Crystal record: Sn4STe3 (C2/m)

Sn4STe3 was built from Pb4STe3 (C2/m; itself made from PbTe by substitution) by replacing Pb by Sn.

Structure relaxed by r2SCAN in our DFT code. Also run on that structure: the hybrid LC-ωPBE (our DFT code). Relaxed separately: PBEsol (our DFT code) and the machine-learned potential PET-OMat-S.

Computing times, on virtual CPUs of a shared Intel Xeon server
Method | k-points | One run
r2SCAN (our DFT code) | 9×9×5 | 3.8 min on 4 CPUs
r2SCAN (VASP) | 9×9×5 | not given
PBEsol (our DFT code) | 9×9×5 | 5.9 min on 2 CPUs
MS1 (VASP) | 9×9×5 | not given
r2SCAN+rVV10 (our DFT code) | 9×9×5 | 79 s on 4 CPUs
LC-ωPBE (our DFT code) | 5×5×3 | 9.1 min on 2 CPUs
PET-OMat-S | n/a | under 1 s on 1 CPU
One run is the wall time to compute the 8-atom cell from scratch, at fixed geometry with those k-points, plus any analysis of its bands, orbitals and charges, which differs between methods.

Spin-orbit coupling is left out of the properties listed below, though the crystal holds Te. The formation energy's elemental references include the S8 molecule. LC-ωPBE is a long-range-corrected hybrid that was made for molecules, and leaves out a solid's screening. LC-ωPBE typically makes a semiconductor's gap 4.5 eV too wide.

The crystal is monoclinic (C2/m). Its primitive cell in JSON:
{"lattice_angstrom": [[-2.207, 7.3115, -0.0202], [2.207, 7.3115, -0.0202], [0.0, -1.2934, -7.4791]], "species": ["S", "Te", "Te", "Te", "Sn", "Sn", "Sn", "Sn"], "fractional": [[0.0, 0.0, 0.5], [0.7606, 0.7606, 0.7522], [0.5, 0.5, 0.0], [0.2394, 0.2394, 0.2478], [0.8769, 0.8769, 0.1429], [0.6138, 0.6138, 0.3891], [0.3862, 0.3862, 0.6109], [0.1231, 0.1231, 0.8571]]}

The polar vibrations of monochalcogenides of Ge, Sn or Pb are sensitive to the pseudopotential, the basis and, with a narrow gap or none, the k-mesh. Under one functional, two programs can differ on them by tens of cm⁻¹, and even on whether the cell is stable, so a difference between methods needn't come from the functional. At 0 K, PBEsol finds a vibration that is very soft or unstable.

Property | Method and value
Band gap (eV) | r2SCAN gives 0.00, PBEsol gives 0.00, LC-ωPBE gives 3.25
Formation energy (eV/atom) | r2SCAN gives −0.277, PBEsol gives −0.318, PET-OMat-S gives −0.310
Volume per atom (Å³) | r2SCAN gives 30.19, PBEsol gives 29.03, PET-OMat-S gives 30.71
Bulk modulus (GPa) | PET-OMat-S gives 41
Highest TO phonon at Γ (cm⁻¹) | PBEsol gives 152, PET-OMat-S gives 144

It has no band gap in r2SCAN.